Relaxed structures: GaAs

In GaAs, a fraction x of the As atoms was replaced by Sb. Every composition used one cell of 8 atoms with 4 of these sites, and the atoms and the lattice relaxed.

GaAs (P42/mnm), relaxed in r2SCAN (VASP):
{"group": "P4_2/mnm", "cell": {"a": 6.92, "c": 4.011}, "sites": [["As", "4g", 0.1831, 0.8169, 0], ["Ga", "4f", 0.1753, 0.1753, 0]]}

GaAs (P42/mnm), relaxed in PBEsol (GPAW):
{"group": "P4_2/mnm", "cell": {"a": 6.95, "c": 4.03}, "sites": [["As", "4g", 0.1823, 0.8177, 0], ["Ga", "4f", 0.1758, 0.1758, 0]]}

Ga4SbAs3 (Amm2), relaxed in r2SCAN (VASP):
{"group": "Amm2", "cell": {"a": 4.097, "b": 9.877, "c": 10.114}, "sites": [["As", "2a", 0, 0, 0.815], ["As", "4e", 0.5, 0.1819, 0.5019], ["Ga", "2b", 0.5, 0, 0.3371], ["Ga", "2b", 0.5, 0, 0.6765], ["Ga", "4d", 0, 0.1806, 0.9918], ["Sb", "2a", 0, 0, 0.1839]]}

Ga4SbAs3 (Amm2), relaxed in PBEsol (GPAW):
{"group": "Amm2", "cell": {"a": 4.108, "b": 9.904, "c": 10.128}, "sites": [["As", "2a", 0, 0, 0.8155], ["As", "4e", 0.5, 0.1816, 0.5022], ["Ga", "2b", 0.5, 0, 0.336], ["Ga", "2b", 0.5, 0, 0.6766], ["Ga", "4d", 0, 0.1803, 0.9921], ["Sb", "2a", 0, 0, 0.1834]]}

Ga2SbAs (Cmmm), relaxed in r2SCAN (VASP):
{"group": "Cmmm", "cell": {"a": 9.964, "b": 10.434, "c": 4.18}, "sites": [["As", "4g", 0.18, 0, 0], ["Ga", "4h", 0.1859, 0.5, 0.5], ["Ga", "4i", 0, 0.1646, 0], ["Sb", "4j", 0, 0.3142, 0.5]]}

Ga2SbAs (Cmmm), relaxed in PBEsol (GPAW):
{"group": "Cmmm", "cell": {"a": 9.959, "b": 10.431, "c": 4.188}, "sites": [["As", "4g", 0.1801, 0, 0], ["Ga", "4h", 0.1851, 0.5, 0.5], ["Ga", "4i", 0, 0.1656, 0], ["Sb", "4j", 0, 0.3146, 0.5]]}

Ga4Sb3As (Amm2), relaxed in r2SCAN (VASP):
{"group": "Amm2", "cell": {"a": 4.266, "b": 10.515, "c": 10.285}, "sites": [["As", "2a", 0, 0, 0.8185], ["Ga", "2b", 0.5, 0, 0.3267], ["Ga", "2b", 0.5, 0, 0.6872], ["Ga", "4d", 0, 0.1698, 0.9912], ["Sb", "2a", 0, 0, 0.1814], ["Sb", "4e", 0.5, 0.1846, 0.5019]]}

Ga4Sb3As (Amm2), relaxed in PBEsol (GPAW):
{"group": "Amm2", "cell": {"a": 4.264, "b": 10.474, "c": 10.282}, "sites": [["As", "2a", 0, 0, 0.8181], ["Ga", "2b", 0.5, 0, 0.3265], ["Ga", "2b", 0.5, 0, 0.6865], ["Ga", "4d", 0, 0.17, 0.9914], ["Sb", "2a", 0, 0, 0.1815], ["Sb", "4e", 0.5, 0.1845, 0.5023]]}
